Relaxed structures: Sc4InN5

Biaxial strain was applied to Sc4InN5 in the (100) plane. Positive strain is tensile. Indices refer to the conventional cell of the ordered crystal (I4/m). On the cubic axes of the simpler crystal in which Sc and In aren't told apart, (100) is of the type {310}. The atoms and the rest of the lattice relaxed, so that the only stress is the imposed one.

Sc4InN5 (I4/m), -0.8% biaxial strain in the (100) plane, relaxed in PBE (VASP):
{"group": "C2/m", "cell": {"a": 10.18, "b": 4.513, "c": 7.157, "beta": 134.56}, "sites": [["In", "2a", 0, 0, 0], ["N", "2b", 0, 0.5, 0], ["N", "4i", 0.1066, 0, 0.7972], ["N", "4i", 0.1895, 0.5, 0.5827], ["Sc", "4i", 0.1, 0.5, 0.7997], ["Sc", "4i", 0.1997, 0, 0.5994]]}

Sc4InN5 (I4/m), -1.6% biaxial strain in the (100) plane, relaxed in PBE (VASP):
{"group": "C2/m", "cell": {"a": 10.161, "b": 4.476, "c": 7.099, "beta": 134.13}, "sites": [["In", "2a", 0, 0, 0], ["N", "2b", 0, 0.5, 0], ["N", "4i", 0.1068, 0, 0.7978], ["N", "4i", 0.1888, 0.5, 0.5818], ["Sc", "4i", 0.0999, 0.5, 0.7996], ["Sc", "4i", 0.1997, 0, 0.5992]]}

Sc4InN5 (I4/m), -2.4% biaxial strain in the (100) plane, relaxed in PBE (VASP):
{"group": "C2/m", "cell": {"a": 10.148, "b": 4.44, "c": 7.042, "beta": 133.71}, "sites": [["In", "2a", 0, 0, 0], ["N", "2b", 0, 0.5, 0], ["N", "4i", 0.1069, 0, 0.7983], ["N", "4i", 0.1881, 0.5, 0.5808], ["Sc", "4i", 0.0997, 0.5, 0.7994], ["Sc", "4i", 0.1997, 0, 0.599]]}

Sc4InN5 (I4/m), -2.4% biaxial strain in the (100) plane, other dimensions held, relaxed in PBE (VASP):
{"group": "C2/m", "cell": {"a": 10.082, "b": 4.44, "c": 7.042, "beta": 134.3}, "sites": [["In", "2a", 0, 0, 0], ["N", "2b", 0, 0.5, 0], ["N", "4i", 0.1067, 0, 0.7976], ["N", "4i", 0.1891, 0.5, 0.5823], ["Sc", "4i", 0.1001, 0.5, 0.7999], ["Sc", "4i", 0.1997, 0, 0.599]]}
